Relaxed structures: PtTe

Biaxial strain was applied to PtTe in the (0001) plane. Positive strain is tensile. The atoms and the rest of the lattice relaxed, so that the only stress is the imposed one.

PtTe (R-3m), relaxed in vdW-DF-cx (SIESTA):
{"group": "R-3m", "cell": {"a": 3.995, "c": 19.979}, "sites": [["Pt", "6c", 0, 0, 0.3676], ["Te", "6c", 0, 0, 0.0991]]}

PtTe (R-3m), +0.5% biaxial strain in the (0001) plane, relaxed in rev-vdW-DF2 (VASP):
{"group": "R-3m", "cell": {"a": 4.006, "c": 20.081}, "sites": [["Pt", "6c", 0, 0, 0.3698], ["Te", "6c", 0, 0, 0.0983]]}

PtTe (R-3m), +0.5% biaxial strain in the (0001) plane, relaxed in vdW-DF-cx (SIESTA):
{"group": "R-3m", "cell": {"a": 4.015, "c": 19.852}, "sites": [["Pt", "6c", 0, 0, 0.3674], ["Te", "6c", 0, 0, 0.0988]]}

PtTe (R-3m), +1% biaxial strain in the (0001) plane, relaxed in rev-vdW-DF2 (VASP):
{"group": "R-3m", "cell": {"a": 4.026, "c": 19.948}, "sites": [["Pt", "6c", 0, 0, 0.3697], ["Te", "6c", 0, 0, 0.0981]]}

PtTe (R-3m), +1% biaxial strain in the (0001) plane, relaxed in vdW-DF-cx (SIESTA):
{"group": "R-3m", "cell": {"a": 4.035, "c": 19.72}, "sites": [["Pt", "6c", 0, 0, 0.3673], ["Te", "6c", 0, 0, 0.0985]]}

PtTe (R-3m), +1.5% biaxial strain in the (0001) plane, relaxed in rev-vdW-DF2 (VASP):
{"group": "R-3m", "cell": {"a": 4.045, "c": 19.818}, "sites": [["Pt", "6c", 0, 0, 0.3697], ["Te", "6c", 0, 0, 0.0979]]}

PtTe (R-3m), +1.5% biaxial strain in the (0001) plane, relaxed in vdW-DF-cx (SIESTA):
{"group": "R-3m", "cell": {"a": 4.055, "c": 19.592}, "sites": [["Pt", "6c", 0, 0, 0.3672], ["Te", "6c", 0, 0, 0.0983]]}

PtTe (R-3m), +1.5% biaxial strain in the (0001) plane, other dimensions held, relaxed in rev-vdW-DF2 (VASP):
{"group": "R-3m", "cell": {"a": 4.045, "c": 20.216}, "sites": [["Pt", "6c", 0, 0, 0.3693], ["Te", "6c", 0, 0, 0.0966]]}

PtTe (R-3m), +1.5% biaxial strain in the (0001) plane, other dimensions held, relaxed in vdW-DF-cx (SIESTA):
{"group": "R-3m", "cell": {"a": 4.055, "c": 19.979}, "sites": [["Pt", "6c", 0, 0, 0.3669], ["Te", "6c", 0, 0, 0.0971]]}
